Crystal record: Cs2Co2Si2O7 (Pnn2)

The starting structure is that of Rb2Be2Si2O7 (Pnn2), with Be replaced by Co, and Rb replaced by Cs.

Method
VASP relaxed the atoms and the lattice in PBE+U, with PBE PAW potentials (O, Si, Co, Cs_sv), a 520 eV cutoff, Gaussian smearing of 0.05 eV, U = 3.32 eV on Co d and 4×3×3 k-points along the computed cell's own vectors. r2SCAN was run once at that geometry, with no U, from the same starting spins. The spins are collinear and spin–orbit coupling is left out, so no moment has an orbital part. An atom's moment is the part within a sphere round it, so the atoms' moments needn't add up to the cell's. In a test, such moments on V to Ni lay typically 0.2 to 0.4 μB from measured ordered moments. In a test, a search of spin orders like the one below ended with antiparallel spins for three in four known antiferromagnets, and with parallel ones for seven in eight ferromagnets.

Computing times, on virtual CPUs of a shared Intel Xeon server
Method | k-points | Work | Runs | Total CPU time
PBE+U (VASP) | 4×3×3 | 1 cell of 26 atoms, relaxed | 16 | 14 h
r2SCAN (VASP) | 4×3×3 | 1 cell of 26 atoms, fixed geometry | 1 | 1.7 h
A total includes any relaxation, mostly from another method's geometry, and further runs for band edges, spin states, other properties or references, whose cells and meshes can differ.

The PBE+U formation energy is against the pure elements, each relaxed by the same method but with no U on Co. It includes the fitted corrections of Wang et al. (2021) that the Materials Project uses: −0.687 eV for each O and −1.638 eV for each Co. In a test on known compounds, such values lay typically 0.05 eV per atom from measured enthalpies, and over 0.18 in one case of ten. It doesn't show whether the crystal is stable against other compounds.

Results
Property | Method and value
Net spin moment of the 26-atom cell | PBE+U gives 0.00 μB, r2SCAN gives 0.00 μB
Formation energy | PBE+U gives −2.373 eV/atom
Volume | PBE+U gives 18.77 Å³ per atom

In PBE+U the state given has antiparallel spins that cancel, and a gap at the computed k-points. Its spins started with sizes of 4 μB on Co. The crystal was first relaxed from a start with parallel spins, and two other patterns of signs were then tried at that geometry. The lower lay 4 meV per atom of Co below the first state, so it was relaxed in its turn and is the one given. The first had parallel spins, with a net moment of 12.00 μB for this cell. So small a difference leaves the true order open. The relaxation kept the symmetry of the atoms and their starting spins. Any distortions of under 0.02 Å were then averaged out.

Structure
The crystal is orthorhombic (Pnn2). Its 26-atom cell in extended XYZ format, in Å:
26
Lattice="5.5637 0 0 0 8.8424 0 0 0 9.921" pbc="T T T"
O 1.598 6.833 6.725
O 0.381 2.423 4.974
O 1.818 6.369 2.602
O 3.745 2.473 2.602
O 3.966 2.009 6.725
O 0 0 5.931
O 4.6 6.895 7.563
O 5.182 6.419 4.974
O 2.782 4.421 0.97
O 3.163 1.998 0.013
O 1.184 2.412 1.765
O 0.963 1.948 7.563
O 2.4 6.844 0.013
O 4.38 6.43 1.765
Si 0.059 7.229 6.338
Si 5.505 1.614 6.338
Si 2.723 2.807 1.378
Si 2.84 6.035 1.378
Co 2.755 1.884 8.15
Co 0.027 6.305 3.189
Co 5.537 2.537 3.189
Co 2.809 6.958 8.15
Cs 2.782 0 4.276
Cs 0 0 0.182
Cs 0 4.421 9.237
Cs 2.782 4.421 5.142

Spin moments in μB, in the same order of atoms:
PBE+U: 0.06 −0.09 −0.06 −0.06 0.06 0.00 0.06 −0.09 0.00 0.09 −0.06 0.06 0.09 −0.06 0.01 0.01 −0.01 −0.01 2.66 −2.66 −2.66 2.66 0.00 0.00 0.00 0.00
r2SCAN: 0.08 −0.11 −0.08 −0.08 0.08 0.00 0.08 −0.11 0.00 0.11 −0.08 0.08 0.11 −0.08 0.01 0.01 −0.01 −0.01 2.61 −2.61 −2.61 2.61 0.00 0.00 0.00 0.00